Triclinic HgGaF4 from first principles

HgGaF4 was modelled from HgGaCl4 (P-1) by replacing Cl by F.

The geometry is from r2SCAN+D3(BJ) (500 eV cutoff) under symmetry constraints. Values from the hybrid HSE06+D3(BJ) and rVV10 follow a separate relaxation.

Computing times, on virtual CPUs of a shared AMD EPYC server
Method | k-points | One run
r2SCAN+D3(BJ) | 6×6×4 | 82 s on 1 CPU
rVV10 | 6×6×4 | 57 s on 1 CPU
r2SCAN+D3(BJ)+SOC | 6×6×4 | 1.9 min on 2 CPUs
RS-DDH | 3×3×2 | 39 s on 1 CPU
HSE06+D3(BJ) | 4×4×2 | 78 s on 1 CPU
One run is the wall time to compute the 12-atom cell from scratch, at fixed geometry with those k-points, plus any analysis of its bands, orbitals and charges, which differs between methods. One run of RS-DDH leaves out the run for its permittivity. Semilocal runs correct the energies, forces and stresses of HSE06+D3(BJ) for a coarse k-mesh, and a single run's time leaves them out.

An atom moved by 1.2 Å as the cell relaxed, so its bonds may not be those that it was built with. The cell's proportions changed by 78% as it relaxed. A machine-learned potential finds that this structure, once disturbed, distorts and gains at least 26 meV per atom. Spin-orbit coupling is left out of the properties listed below, though the crystal holds Hg. HSE06+D3(BJ): In tests on layered crystals, this functional made a layer's own lattice about 1% too small, and put the layers about 3% too close. The HSE06+D3(BJ) k-mesh is coarse, which can put its gap about 0.05 eV off.

The crystal is triclinic (P-1). Its primitive cell in POSCAR format:
HgGaF4
1.0
3.8196 -0.0296 0.1208
1.8745 5.8069 -0.5659
1.7361 -1.0105 7.7867
F Ga Hg
8 2 2
Direct
0.9912 0.8621 0.6411
0.0088 0.1379 0.3589
0.3516 0.4548 0.3491
0.6484 0.5452 0.6509
0.3505 0.9323 0.8767
0.6495 0.0677 0.1233
0.3518 0.1749 0.6202
0.6482 0.8251 0.3798
0.5014 0.8458 0.6255
0.4986 0.1542 0.3745
0.195 0.3622 0.0747
0.805 0.6378 0.9253

Method | Band gap (eV) | Formation energy (eV/atom) | Volume per atom (Å³) | Bulk modulus (GPa)
r2SCAN+D3(BJ) | 2.92 | −2.332 | 14.13 | n/a
HSE06+D3(BJ) | 3.61 | −2.211 | 14.47 | 39
rVV10 | 2.30 | −2.160 | 14.70 | 42

In r2SCAN+D3(BJ) the gap is indirect; the valence edge is mainly Hg s and F p.

At 0 K, r2SCAN+D3(BJ) finds no imaginary vibration at the zone centre.